Relaxed structures: BaPt4In

One point defect at a time was put into BaPt4In: In-on-Ba antisite; In-on-Pt antisite; He interstitial. The perfect cell has 24 atoms. Its lattice was held, and the atoms relaxed.

A neutral In-on-Ba antisite in BaPt4In (F-43m), 24-atom cell, relaxed in PBEsol (our DFT code):
{"group": "P-43m", "cell": {"a": 7.724}, "sites": [["Ba", "3c", 0, 0.5, 0.5], ["In", "1a", 0, 0, 0], ["In", "4e", 0.2382, 0.2382, 0.2382], ["Pt", "4e", 0.3753, 0.3753, 0.6247], ["Pt", "12i", 0.1207, 0.1207, 0.6316]]}

A neutral In-on-Ba antisite in BaPt4In (F-43m), 24-atom cell, relaxed in r2SCAN (our DFT code):
{"group": "P-43m", "cell": {"a": 7.797}, "sites": [["Ba", "3c", 0, 0.5, 0.5], ["In", "1a", 0, 0, 0], ["In", "4e", 0.234, 0.234, 0.234], ["Pt", "4e", 0.3753, 0.3753, 0.6247], ["Pt", "12i", 0.1203, 0.1203, 0.6325]]}

A neutral In-on-Pt antisite in BaPt4In (F-43m), 24-atom cell, relaxed in PBEsol (our DFT code):
{"group": "R3m", "cell": {"a": 10.923, "c": 13.378}, "sites": [["Ba", "3a", 0, 0, 0.9996], ["Ba", "9b", 0.1704, 0.3408, 0.3327], ["In", "3a", 0, 0, 0.3752], ["In", "3a", 0, 0, 0.757], ["In", "9b", 0.0125, 0.5063, 0.7508], ["Pt", "9b", 0.0836, 0.1671, 0.5407], ["Pt", "9b", 0.1677, 0.3353, 0.7084], ["Pt", "9b", 0.1701, 0.0851, 0.2089], ["Pt", "18c", 0.001, 0.2498, 0.874]]}

A neutral In-on-Pt antisite in BaPt4In (F-43m), 24-atom cell, relaxed in r2SCAN (our DFT code):
{"group": "R3m", "cell": {"a": 11.026, "c": 13.504}, "sites": [["Ba", "3a", 0, 0, 0.0044], ["Ba", "9b", 0.1722, 0.3444, 0.3315], ["In", "3a", 0, 0, 0.3747], ["In", "3a", 0, 0, 0.7655], ["In", "9b", 0.0099, 0.5049, 0.7488], ["Pt", "9b", 0.084, 0.1681, 0.5374], ["Pt", "9b", 0.1685, 0.3371, 0.7085], ["Pt", "9b", 0.1715, 0.0858, 0.2116], ["Pt", "18c", 0.0011, 0.2488, 0.8737]]}

A neutral In-on-Pt antisite in BaPt4In (F-43m), 24-atom cell, relaxed in rev-vdW-DF2 (CP2K):
{"group": "R3m", "cell": {"a": 11.095, "c": 13.588}, "sites": [["Ba", "3a", 0, 0, 0.9995], ["Ba", "9b", 0.1702, 0.3404, 0.3326], ["In", "3a", 0, 0, 0.3752], ["In", "3a", 0, 0, 0.7564], ["In", "9b", 0.0124, 0.5062, 0.7506], ["Pt", "9b", 0.0836, 0.1671, 0.5408], ["Pt", "9b", 0.1676, 0.3352, 0.7086], ["Pt", "9b", 0.1704, 0.0852, 0.2086], ["Pt", "18c", 0.0012, 0.2498, 0.8742]]}

A neutral He interstitial in BaPt4In (F-43m), 24-atom cell, relaxed in PBEsol (our DFT code):
25
Lattice="0 0 -7.7239 0 7.7239 0 7.7239 0 0" pbc="T T T"
Ba 7.72 0.103 -7.621
Pt 1.177 3.041 -6.861
Pt 2.834 0.92 -6.804
Pt 6.835 4.891 -6.754
Pt 4.822 6.767 -6.746
In 5.212 1.792 -5.932
In 1.958 5.802 -5.773
He 7.19 2.295 -5.428
Pt 2.945 2.899 -4.825
Pt 4.866 4.81 -4.837
Pt 6.786 6.812 -4.786
Pt 1.177 0.863 -4.683
Ba 0.003 3.857 -3.867
Ba 3.911 7.636 -3.756
Pt 4.866 2.887 -2.914
Pt 2.895 4.796 -2.927
Pt 0.937 6.731 -2.854
Pt 6.835 0.97 -2.832
In 1.958 1.95 -1.922
In 5.983 5.845 -1.879
Pt 4.822 0.978 -0.957
Pt 0.937 4.87 -0.993
Pt 2.887 6.758 -0.966
Pt 6.786 2.938 -0.912
Ba 3.911 3.968 -0.088
